Crystal record: FeCr2S2Se2 (C2/m)

The starting structure is that of FeCr2S4 (C2/m), with half of the S replaced by Se in one ordered arrangement.

GPAW relaxed the cell in PBE, with GPAW's PBE PAW data sets, plane waves to 550 eV, Gaussian smearing of 0.1 eV. A copy was also relaxed with the machine-learned potential MACE-MPA-0.

Computing times, on virtual CPUs of a shared server
Method | k-points | One run
PBE (GPAW) | 10×6×10 | 7.8 min on 8 CPUs
MACE-MPA-0 | n/a | under 1 s on 1 CPU
One run is the wall time to compute the 7-atom cell from scratch, at fixed geometry with those k-points, plus any analysis of its bands, orbitals and charges, which differs between methods.

The density of states is a broadened average over interpolated bands, and can be 20% or more from the value at the Fermi level itself. The formation energy's elemental references include the S8 molecule. Bulk FeCr2S2Se2 was computed with one antiparallel order, which can lower its symmetry. At its relaxed geometry under PBE, the parallel order ends about 105 meV per magnetic atom higher, and no other order was tried.

The crystal is monoclinic (C2/m). Its primitive cell in extended XYZ format, in Å:
7
Lattice="-3.4921 0 0 0 -2.8198 5.5084 1.746 6.3303 0.0015" pbc="T T T"
S -1.746 -1.057 5.374
S 0 4.568 0.136
Cr -1.746 0.99 4.107
Cr 0 2.52 1.403
Fe 0 0 0
Se -1.746 3.269 2.986
Se 0 0.242 2.524

Property | PBE | MACE-MPA-0
Formation energy (eV/atom) | −0.508 | −0.462
Spin moment per atom (μB) | 0.29 | n/a
Volume per atom (Å³) | 17.40 | 17.83
Bulk modulus (GPa) | n/a | 49
Density of states at E_F (states/eV per atom) | 0.55 | n/a

It has no band gap in PBE, and the states at the Fermi level are mainly Fe d and Cr d.

At 0 K, MACE-MPA-0 finds no imaginary vibration in a supercell of 56 atoms.